Relaxed structures: La3Pt2NiSn3

The outermost plane of La on both faces of a (10-10) film of La3Pt2NiSn3 was replaced by Y, Gd or Lu. The film has 18 atoms in its cell. They relaxed, at the in-plane lattice that an earlier step gave it.

A (10-10) film of La3Pt2NiSn3, about 13 Å thick (on the ordered crystal's own axes), relaxed in PBEsol:
18
Lattice="7.5882 0 0 0 4.0767 0 0 0 25.0004" pbc="T T F"
La 5.416 0 6.685
Pt 7.51 2.038 7.266
Sn 2.882 2.038 7.512
La 0.71 0 9.181
Ni 3.805 0 9.284
Sn 5.568 2.038 9.28
Sn 2.879 2.038 10.775
Pt 7.586 2.038 11.383
La 5.379 0 11.96
La 1.585 0 13.041
Pt 3.792 2.038 13.617
Sn 6.673 2.038 14.225
Ni 0.011 0 15.716
Sn 1.774 2.038 15.72
La 4.504 0 15.819
Sn 6.676 2.038 17.488
Pt 3.716 2.038 17.734
La 1.622 0 18.316

A (10-10) film of La3Pt2NiSn3, about 13 Å thick (on the ordered crystal's own axes), relaxed in r2SCAN:
18
Lattice="7.5882 0 0 0 4.0767 0 0 0 25.0004" pbc="T T F"
La 5.408 0 6.547
Pt 7.515 2.038 7.149
Sn 2.884 2.038 7.403
La 0.707 0 9.107
Ni 3.805 0 9.209
Sn 5.552 2.038 9.199
Sn 2.889 2.038 10.728
Pt 0 2.038 11.344
La 5.386 0 11.948
La 1.592 0 13.053
Pt 3.794 2.038 13.656
Sn 6.683 2.038 14.273
Ni 0.011 0 15.792
Sn 1.758 2.038 15.802
La 4.501 0 15.894
Sn 6.678 2.038 17.597
Pt 3.721 2.038 17.851
La 1.614 0 18.454

A (10-10) film of La3Pt2NiSn3, about 13 Å thick (on the ordered crystal's own axes), with Y for the outermost La, relaxed in PBEsol:
18
Lattice="7.5882 0 0 0 4.0767 0 0 0 24.6315" pbc="T T F"
Y 5.377 0 6.702
Pt 7.46 2.038 7.088
Sn 2.895 2.038 7.304
La 0.714 0 8.973
Ni 3.832 0 9.097
Sn 5.585 2.038 9.121
Sn 2.886 2.038 10.575
Pt 0.007 2.038 11.202
La 5.391 0 11.792
La 1.597 0 12.839
Pt 3.801 2.038 13.429
Sn 6.68 2.038 14.057
Ni 0.038 0 15.535
Sn 1.79 2.038 15.51
La 4.508 0 15.659
Sn 6.689 2.038 17.328
Pt 3.666 2.038 17.544
Y 1.583 0 17.929

A (10-10) film of La3Pt2NiSn3, about 13 Å thick (on the ordered crystal's own axes), with Y for the outermost La, relaxed in r2SCAN:
18
Lattice="7.5882 0 0 0 4.0767 0 0 0 24.6315" pbc="T T F"
Y 5.361 0 6.579
Pt 7.459 2.038 6.972
Sn 2.899 2.038 7.191
La 0.714 0 8.895
Ni 3.833 0 9.019
Sn 5.571 2.038 9.041
Sn 2.897 2.038 10.527
Pt 0.012 2.038 11.158
La 5.4 0 11.78
La 1.606 0 12.851
Pt 3.806 2.038 13.474
Sn 6.691 2.038 14.104
Ni 0.039 0 15.613
Sn 1.777 2.038 15.591
La 4.508 0 15.737
Sn 6.694 2.038 17.441
Pt 3.665 2.038 17.66
Y 1.567 0 18.053

A (10-10) film of La3Pt2NiSn3, about 13 Å thick (on the ordered crystal's own axes), with Lu for the outermost La, relaxed in PBEsol:
18
Lattice="7.5882 0 0 0 4.0767 0 0 0 24.6315" pbc="T T F"
Lu 5.387 0 6.758
Pt 7.383 2.038 7.075
Sn 2.911 2.038 7.308
La 0.712 0 8.956
Ni 3.861 0 9.09
Sn 5.593 2.038 9.144
Sn 2.889 2.038 10.559
Pt 0.01 2.038 11.209
La 5.4 0 11.807
La 1.606 0 12.824
Pt 3.804 2.038 13.422
Sn 6.683 2.038 14.073
Ni 0.067 0 15.541
Sn 1.798 2.038 15.487
La 4.507 0 15.676
Sn 6.705 2.038 17.323
Pt 3.589 2.038 17.557
Lu 1.592 0 17.873

A (10-10) film of La3Pt2NiSn3, about 13 Å thick (on the ordered crystal's own axes), with Lu for the outermost La, relaxed in r2SCAN:
18
Lattice="7.5882 0 0 0 4.0767 0 0 0 24.6315" pbc="T T F"
Lu 5.358 0 6.65
Pt 7.371 2.038 6.958
Sn 2.921 2.038 7.196
La 0.715 0 8.872
Ni 3.863 0 9.016
Sn 5.582 2.038 9.065
Sn 2.902 2.038 10.512
Pt 0.021 2.038 11.157
La 5.413 0 11.796
La 1.619 0 12.835
Pt 3.815 2.038 13.474
Sn 6.696 2.038 14.119
Ni 0.069 0 15.615
Sn 1.788 2.038 15.566
La 4.509 0 15.759
Sn 6.715 2.038 17.436
Pt 3.577 2.038 17.673
Lu 1.564 0 17.982
